Magnetic moments of NdNiAg4In (Pnma)

The starting structure is that of EuAg5In (Pnma), with Eu replaced by Nd, and the Ag on one of its sites replaced by Ni.

Method
VASP relaxed the atoms and the lattice in PBE, with PBE PAW potentials (Ni_pv, Ag, In_d, Nd_3), a 520 eV cutoff, Gaussian smearing of 0.1 eV and 3×5×3 k-points along the computed cell's own vectors. The spins are collinear and spin–orbit coupling is left out, so no moment has an orbital part. An atom's moment is the part within a sphere round it, so the atoms' moments needn't add up to the cell's.

Computing times, on virtual CPUs of a shared Intel Xeon server
Method | k-points | Work | Runs | Total CPU time
PBE (VASP) | 3×5×3 | 1 cell of 28 atoms, relaxed | 5 | 6.5 h
A total includes any relaxation, mostly from another method's geometry, and further runs for band edges, spin states, other properties or references, whose cells and meshes can differ.

A machine-learned potential finds that the relaxed structure, once disturbed, distorts and gains about 8 meV per atom or more. The 4f electrons of Nd are frozen in the core, as in Nd³⁺, so no computed moment includes theirs. By Hund's rules the free ion has 3.27 μB, from spin and orbit together, and a crystal's field can lower that. The PBE formation energy is against the pure elements, each relaxed by the same method, and has no fitted corrections. In a test on known compounds, such values lay typically 0.05 eV per atom from measured enthalpies, and over 0.18 in one case of ten. It doesn't show whether the crystal is stable against other compounds.

Structure
The crystal is orthorhombic (Pnma). Its 28-atom cell in extended XYZ format, in Å:
28
Lattice="8.9876 0 0 0 5.5634 0 0 0 11.1946" pbc="T T T"
Ni 8.395 1.391 4.57
Ni 5.087 4.173 10.168
Ni 3.901 1.391 1.027
Ni 0.593 4.173 6.624
Ag 5.313 1.391 5.393
Ag 8.168 4.173 10.99
Ag 0.82 1.391 0.205
Ag 3.674 4.173 5.802
Ag 1.623 1.391 2.916
Ag 2.871 4.173 8.513
Ag 6.116 1.391 2.681
Ag 7.365 4.173 8.279
Ag 5.097 0.038 7.833
Ag 8.384 5.525 2.236
Ag 0.603 2.744 8.958
Ag 3.891 2.82 3.361
Ag 3.891 5.525 3.361
Ag 0.603 0.038 8.958
Ag 8.384 2.82 2.236
Ag 5.097 2.744 7.833
In 7.731 1.391 7.071
In 5.75 4.173 1.474
In 3.237 1.391 9.721
In 1.256 4.173 4.123
Nd 1.974 1.391 6.229
Nd 2.52 4.173 0.632
Nd 6.468 1.391 10.563
Nd 7.014 4.173 4.966

Spin moments in μB, without the 4f electrons of Nd, in the same order of atoms:
PBE: 0.00 0.00 0.00 0.00 0.00 0.00 0.00 0.00 0.00 0.00 0.00 0.00 0.00 0.00 0.00 0.00 0.00 0.00 0.00 0.00 0.00 0.00 0.00 0.00 0.00 0.00 0.00 0.00

Results
Property | Method and value
Net spin moment of the 28-atom cell, without the 4f electrons of Nd | PBE gives 0.00 μB
Formation energy | PBE gives −0.148 eV/atom
Volume | PBE gives 19.99 Å³ per atom

In PBE the state given has no atom with a moment of 0.1 μB or more, and no gap or one of under 0.1 eV. Its spins started with sizes of 1.5 μB on Ni. The crystal was first relaxed from a start with parallel spins, and two other patterns of signs were then tried at that geometry. Both ended with much the same moments as the first. An order that wasn't tried may lie lower. The relaxation kept the symmetry of the atoms and their starting spins. Any distortions of under 0.02 Å were then averaged out.